Crystal record: NbSi4C5 (I-4)

This crystal was derived from TiSi4C5 (I-4; itself made from SiC by substitution) by replacing Ti by Nb.

How was it computed?
Our DFT code relaxed the cell in r2SCAN, with our DFT code's soft PAW datasets, plane waves to 500 eV, Gaussian smearing of 0.1 eV. A copy was also relaxed with the hybrid HSE06 (our DFT code) and PBEsol (our DFT code).

Computing times, on virtual CPUs of a shared AMD EPYC server
Method | k-points | One run
r2SCAN (our DFT code) | 8×8×8 | 66 s on 1 CPU
PBEsol (our DFT code) | 8×8×8 | 35 s on 1 CPU
LAK (VASP) | 8×8×8 | not given
HSE06 (our DFT code) | 8×8×8 | 68 s on 6 CPUs
PBEsol+DMFT (w2dynamics) | 8×8×8 | not given
One run is the wall time to compute the 10-atom cell from scratch, at fixed geometry with those k-points, plus any analysis of its bands, orbitals and charges, which differs between methods. DMFT's k-points and times are for primitive cells, which can have fewer atoms, and one run covers its bands and all the iterations of its loop.

The formation energy's elemental references include diamond-cubic C. HSE06 tends to make a metal's bands too wide and its moments too large, so a GGA is often nearer to measurement. The density of states is a broadened average over interpolated bands, and can be 20% or more from the value at the Fermi level itself.

Where are the atoms?
{"space_group": "I-4 (No. 82)", "abc_angstrom": [7.033, 7.033, 4.499], "angles": [90, 90, 90], "sites": [["C", "8g", 0.3916, 0.2868, 0.2268], ["C", "2c", 0, 0.5, 0.25], ["Si", "8g", 0.5995, 0.196, 0.0007], ["Nb", "2a", 0, 0, 0]]}

What does the calculation predict?
Property | Method and value
Formation energy (eV/atom) | r2SCAN gives −0.070, HSE06 gives 0.007, PBEsol gives 0.015
Volume per atom (Å³) | r2SCAN gives 11.13, HSE06 gives 11.04, PBEsol gives 11.07
Bulk modulus (GPa) | HSE06 gives 217, PBEsol gives 208
Density of states at E_F (states/eV per atom) | r2SCAN gives 0.35, HSE06 gives 0.28, PBEsol gives 0.35
Shear modulus (GPa) | HSE06 gives 95, PBEsol gives 98
Debye temperature from elasticity (K) | HSE06 gives 729, PBEsol gives 740

It has no band gap in r2SCAN. It has none in HSE06 either. The tight-binding model GFN1-xTB disagrees on the density of states at E_F, giving 0.99 states/eV per atom. Dynamical mean-field theory (PBEsol+DMFT in w2dynamics; U = 3 eV and J = 0.48 eV on Nb d) describes the paramagnet at 600 K. Such results depend on U and J. The paramagnet is a Fermi liquid. It has a mass enhancement of 1.2 and no large unscreened d moment.

What is known of its stability?
At 0 K, r2SCAN finds no imaginary vibration at the zone centre.